Relaxed structures: NbPt2Al3

The amount of Pd in NbPt2Al3 was varied, by putting it in place of one Pt atom (9-fold site) in cells of 24 and 12 atoms. In each cell the atoms and the lattice relaxed.

NbPt2Al3 (Pmc21), relaxed in LAK (VASP):
{"group": "Pmc2_1", "cell": {"a": 4.118, "b": 8.25, "c": 5.57}, "sites": [["Al", "2a", 0, 0.0418, 0.484], ["Al", "2b", 0.5, 0.2414, 0.3653], ["Al", "2b", 0.5, 0.419, 0.9396], ["Nb", "2a", 0, 0.3859, 0.6218], ["Pt", "2a", 0, 0.2513, 0.1131], ["Pt", "2b", 0.5, 0.1163, 0.7749]]}

Pd substituting for Pt (9-fold site) in NbPt2Al3 (Pmc21), 12.5% Pd, relaxed in PBE (VASP):
24
Lattice="4.1537 0.018 5.4813 -4.1537 0.018 5.4813 0 -8.2718 -0.0286" pbc="T T T"
Nb -0.008 -5.071 2.125
Pt 0.002 -2.092 2.107
Al -0.012 -7.915 2.731
Al -2.077 -3.485 3.071
Al 2.077 -3.509 3.079
Al 2.077 -6.389 3.504
Al -2.077 -6.366 3.553
Pt -2.077 -0.922 3.919
Pt 2.077 -0.938 3.871
Nb 0.003 -3.178 4.819
Pt 0.008 -6.12 4.913
Al 0.021 -0.325 5.472
Al 4.133 -0.325 5.472
Al -2.077 -4.74 5.85
Al 2.077 -4.734 5.831
Al -2.077 -1.928 6.216
Al 2.077 -1.901 6.214
Pd -2.077 -7.336 6.616
Pt 2.077 -7.275 6.675
Nb 0.008 -5.053 7.606
Pt -0.002 -2.074 7.588
Al 0.012 -7.897 8.213
Nb -0.003 -3.16 10.3
Pt -0.008 -6.102 10.394

Pd substituting for Pt (9-fold site) in NbPt2Al3 (Pmc21), 25% Pd, relaxed in PBE (VASP):
12
Lattice="4.163 0 0 0 -0.0072 5.478 0 -8.2599 0.0106" pbc="T T T"
Al 2.082 -4.751 0.413
Al 2.082 -1.956 0.706
Pd 2.082 -7.354 1.195
Pt 0 -2.071 2.075
Nb 0 -5.076 2.196
Al 0 -7.902 2.782
Al 2.082 -3.477 3.054
Al 2.082 -6.385 3.584
Pt 2.082 -0.934 3.892
Nb 0 -3.219 4.788
Pt 0 -6.122 4.996
Al 0 -0.358 5.456

Pd substituting for Pt (9-fold site) in NbPt2Al3 (Pmc21), 25% Pd, relaxed in LAK (VASP):
12
Lattice="4.1461 0 0 0 -0.116 5.6055 0 -8.2057 0.1748" pbc="T T T"
Al 0 -0.364 0.02
Al 2.073 -4.757 0.568
Al 2.073 -2.01 0.664
Pd 2.073 -7.366 1.478
Pt 0 -2.041 2.044
Nb 0 -5.11 2.399
Al 2.073 -3.395 3.023
Al 0 -7.908 3.144
Al 2.073 -6.305 3.838
Pt 2.073 -1.036 4.05
Nb 0 -3.376 4.814
Pt 0 -6.194 5.291
